Relaxed structures: InGaN2

The Ga and In atoms of InGaN2 were arranged in different patterns on the sites that they share. All patterns used one cell of 16 atoms with 8 of these sites, and the atoms and the lattice relaxed.

InGaN2 (P3m1), P3m1 order with 25% unlike pairs, relaxed in PBEsol (VASP):
{"group": "P3m1", "cell": {"a": 3.354, "c": 11.002}, "sites": [["Ga", "1a", 0, 0, 0.2413], ["Ga", "1c", "2/3", "1/3", 0.0112], ["In", "1a", 0, 0, 0.7603], ["In", "1c", "2/3", "1/3", 0.4902], ["N", "1a", 0, 0, 0.4161], ["N", "1a", 0, 0, 0.9579], ["N", "1c", "2/3", "1/3", 0.188], ["N", "1c", "2/3", "1/3", 0.6849]]}

InGaN2 (P3m1), P3m1 order with 50% unlike pairs, relaxed in PBEsol (VASP):
{"group": "P3m1", "cell": {"a": 3.354, "c": 5.5}, "sites": [["Ga", "1c", "2/3", "1/3", 0.0022], ["In", "1a", 0, 0, 0.5007], ["N", "1a", 0, 0, 0.8954], ["N", "1c", "2/3", "1/3", 0.3517]]}

InGaN2 (P3m1), P3m1 order with 38% unlike pairs, relaxed in PBEsol (VASP):
{"group": "P3m1", "cell": {"a": 3.354, "c": 22.002}, "sites": [["Ga", "1a", 0, 0, 0.1231], ["Ga", "1a", 0, 0, 0.3731], ["Ga", "1a", 0, 0, 0.8731], ["Ga", "1c", "2/3", "1/3", 0.7581], ["In", "1a", 0, 0, 0.6326], ["In", "1c", "2/3", "1/3", 0.2477], ["In", "1c", "2/3", "1/3", 0.4975], ["In", "1c", "2/3", "1/3", 0.9978], ["N", "1a", 0, 0, 0.2105], ["N", "1a", 0, 0, 0.4605], ["N", "1a", 0, 0, 0.7313], ["N", "1a", 0, 0, 0.9605], ["N", "1c", "2/3", "1/3", 0.0965], ["N", "1c", "2/3", "1/3", 0.3464], ["N", "1c", "2/3", "1/3", 0.5949], ["N", "1c", "2/3", "1/3", 0.8465]]}

InGaN2 (P3m1), P3m1 order with 12% unlike pairs, relaxed in PBEsol (VASP):
{"group": "P3m1", "cell": {"a": 3.353, "c": 22.017}, "sites": [["Ga", "1a", 0, 0, 0.1306], ["Ga", "1a", 0, 0, 0.3607], ["Ga", "1c", "2/3", "1/3", 0.0155], ["Ga", "1c", "2/3", "1/3", 0.2457], ["In", "1a", 0, 0, 0.6202], ["In", "1a", 0, 0, 0.8901], ["In", "1c", "2/3", "1/3", 0.4853], ["In", "1c", "2/3", "1/3", 0.7551], ["N", "1a", 0, 0, 0.219], ["N", "1a", 0, 0, 0.4482], ["N", "1a", 0, 0, 0.7175], ["N", "1a", 0, 0, 0.9889], ["N", "1c", "2/3", "1/3", 0.1039], ["N", "1c", "2/3", "1/3", 0.3341], ["N", "1c", "2/3", "1/3", 0.5826], ["N", "1c", "2/3", "1/3", 0.8525]]}
